Relaxed structures: Co2Cu5Al

The amount of Ni in Co2Cu5Al was varied, by putting it in place of one Co atom in cells of 32 and 16 atoms. In each cell the atoms and the lattice relaxed.

Co2Cu5Al (R-3m), spin-polarized, relaxed in r2SCAN:
{"group": "R-3m", "cell": {"a": 2.552, "c": 50.042}, "sites": [["Al", "3a", 0, 0, 0], ["Co", "6c", 0, 0, 0.2492], ["Cu", "3b", 0, 0, 0.5], ["Cu", "6c", 0, 0, 0.1255], ["Cu", "6c", 0, 0, 0.3757]]}

Ni substituting for Co in Co2Cu5Al (R-3m), 12.5% Ni, spin-polarized, relaxed in PBEsol:
{"group": "R3m", "cell": {"a": 5.088, "c": 49.282}, "sites": [["Al", "3a", 0, 0, 0.9998], ["Al", "9b", 0, 0.5, 0.9999], ["Co", "3a", 0, 0, 0.751], ["Co", "9b", 0.1667, 0.3333, 0.0842], ["Co", "9b", 0.1668, 0.3336, 0.5824], ["Cu", "3a", 0, 0, 0.1252], ["Cu", "3a", 0, 0, 0.3761], ["Cu", "3a", 0, 0, 0.5002], ["Cu", "3a", 0, 0, 0.6238], ["Cu", "3a", 0, 0, 0.8748], ["Cu", "9b", 0, 0.5, 0.3761], ["Cu", "9b", 0.0003, 0.5002, 0.1253], ["Cu", "9b", 0.0006, 0.5003, 0.875], ["Cu", "9b", 0.1668, 0.3336, 0.8334], ["Cu", "9b", 0.1669, 0.3337, 0.957], ["Ni", "3a", 0, 0, 0.2491]]}

Ni substituting for Co in Co2Cu5Al (R-3m), 12.5% Ni, spin-polarized, relaxed in r2SCAN:
{"group": "R3m", "cell": {"a": 5.113, "c": 49.862}, "sites": [["Al", "3a", 0, 0, 0.4997], ["Al", "9b", 0.0002, 0.5001, 0.5], ["Co", "3a", 0, 0, 0.2509], ["Co", "9b", 0.0001, 0.5001, 0.2508], ["Co", "9b", 0.0007, 0.5003, 0.7491], ["Cu", "3a", 0, 0, 0.0002], ["Cu", "3a", 0, 0, 0.1244], ["Cu", "3a", 0, 0, 0.3744], ["Cu", "3a", 0, 0, 0.6256], ["Cu", "3a", 0, 0, 0.8757], ["Cu", "9b", 0.0003, 0.5002, 0.6256], ["Cu", "9b", 0.0006, 0.5003, 0.3746], ["Cu", "9b", 0.1667, 0.3333, 0.3334], ["Cu", "9b", 0.1667, 0.3334, 0.209], ["Cu", "9b", 0.1671, 0.3341, 0.4575], ["Ni", "3a", 0, 0, 0.7492]]}

Ni substituting for Co in Co2Cu5Al (R-3m), 25% Ni, spin-polarized, relaxed in PBEsol:
16
Lattice="-2.5412 0 0 1.2706 -2.2008 0 0 1.4672 32.8765" pbc="T T T"
Cu -1.271 -0.734 2.086
Co 0 -1.467 4.133
Cu 0 0 6.157
Cu -1.271 -0.734 8.208
Cu 0 -1.467 10.259
Co 0 0 12.282
Cu -1.271 -0.734 14.329
Al -1.271 0.734 16.448
Cu 0 0 18.567
Co -1.271 -0.734 20.615
Cu -1.271 0.734 22.639
Cu 0 0 24.688
Cu -1.271 -0.734 26.732
Ni -1.271 0.734 28.725
Cu 0 0 30.736
Al -1.271 -0.734 32.845

Ni substituting for Co in Co2Cu5Al (R-3m), 25% Ni, spin-polarized, relaxed in r2SCAN:
16
Lattice="-2.5524 0 0 1.2762 -2.2105 0 0 1.4737 33.2095" pbc="T T T"
Cu -1.276 -0.737 2.059
Co 0 -1.474 4.151
Cu 0 0 6.22
Cu -1.276 -0.737 8.281
Cu 0 -1.474 10.341
Co 0 0 12.411
Cu -1.276 -0.737 14.504
Al -1.276 0.737 16.625
Cu 0 0 18.746
Co -1.276 -0.737 20.838
Cu -1.276 0.737 22.908
Cu 0 0 24.968
Cu -1.276 -0.737 27.019
Ni -1.276 0.737 29.02
Cu 0 0 31.039
Al -1.276 -0.737 33.15
